AgBiOSe (P4/nmm)

The starting structure is a calculated one, made by putting other elements into a structure from the Materials Project or the Crystallography Open Database and relaxing it with the learned potential PET-OMat.

How was it computed?
Our DFT code relaxed the cell in HSE06, with our DFT code's soft PAW datasets, plane waves to 420 eV, Gaussian smearing of 0.02 eV. That geometry also served for the hybrid HSEsol+SOC (our DFT code). A copy was also relaxed with r2SCAN (our DFT code).

Computing times, on virtual CPUs of a shared Intel Xeon server
Method | k-points | One run
HSE06 (our DFT code) | 7×7×3 | 48 s on 4 CPUs
r2SCAN (our DFT code) | 7×7×3 | 48 s on 1 CPU
r2SCAN+D3(BJ)-ATM (our DFT code) | 7×7×3 | 24 s on 1 CPU
HSEsol+SOC (our DFT code) | 4×4×2 | 7 min on 2 CPUs
One run is the wall time to compute the 8-atom cell from scratch, at fixed geometry with those k-points, plus any analysis of its bands, orbitals and charges, which differs between methods. Semilocal runs correct the energies, forces and stresses of HSEsol+SOC (our DFT code) for a coarse k-mesh, and a single run's time leaves them out.

HSEsol is HSE06's screened hybrid on PBEsol in place of PBE.

Where are the atoms?
The crystal is tetragonal (P4/nmm). Its primitive cell in POSCAR format:
AgBiOSe
1.0
3.9938 0 0
0 3.9938 0
0 0 9.5119
O Se Ag Bi
2 2 2 2
Direct
0 0 0.5
0.5 0.5 0.5
0.5 0 0.798
0 0.5 0.202
0 0 0
0.5 0.5 0
0.5 0 0.3721
0 0.5 0.6279

Bi has 4 O at 2.34 Å.

What does the calculation predict?
Band gap (eV): HSE06 gives 1.07, r2SCAN gives 0.75, HSEsol+SOC gives 0.73
Formation energy (eV/atom): HSE06 gives −0.629, r2SCAN gives −0.712
Volume per atom (Å³): HSE06 gives 18.97, r2SCAN gives 19.07
Harmonic-mean electron mass (m_e): r2SCAN gives 0.189, HSEsol+SOC gives 0.183
Harmonic-mean hole mass (m_e): r2SCAN gives 0.46, HSEsol+SOC gives 0.38

In HSE06 the gap is indirect. Local-orbital PBEsol in the program SIESTA disagrees on the band gap, giving 0.27 eV. PBEsol in our DFT code disagrees on the band gap, giving 0.33 eV.

What has been measured?
The measured band gap is 0.95 eV (Zhang et al., 2022), while HSE06 gives 1.07 eV.

What is known of its stability?
At 0 K, PBEsol in our DFT code finds no imaginary vibration at the zone centre, though the machine-learned potential MACE-MPA-0 finds a vibration that is very soft or unstable.